Relaxed structures: CsCaF3

One point defect at a time was put into CsCaF3: Cs vacancy; Ca vacancy. The perfect cell has 35 atoms. Its lattice was held, and the atoms relaxed.

A neutral Cs vacancy in CsCaF3 (Pm-3m), 35-atom cell, spin-polarized, relaxed in PBEsol (VASP):
{"group": "R-3", "cell": {"a": 16.829, "c": 7.79}, "sites": [["Ca", "3b", 0, 0, 0.5], ["Ca", "18f", 0.0472, 0.2363, 0.1656], ["Cs", "18f", 0.0467, 0.2364, 0.6691], ["F", "9e", 0, 0.5, 0], ["F", "18f", 0.0245, 0.1232, 0.3453], ["F", "18f", 0.0248, 0.6207, 0.3294], ["F", "18f", 0.075, 0.851, 0.9991]]}

A neutral Ca vacancy in CsCaF3 (Pm-3m), 35-atom cell, spin-polarized, relaxed in PBEsol (VASP):
{"group": "R-3", "cell": {"a": 16.829, "c": 7.79}, "sites": [["Ca", "18f", 0.0503, 0.2443, 0.1546], ["Cs", "3a", 0, 0, 0], ["Cs", "18f", 0.0448, 0.2213, 0.6553], ["F", "9e", 0, 0.5, 0], ["F", "18f", 0.0265, 0.1257, 0.317], ["F", "18f", 0.0291, 0.6215, 0.337], ["F", "18f", 0.0705, 0.854, 0.0017]]}
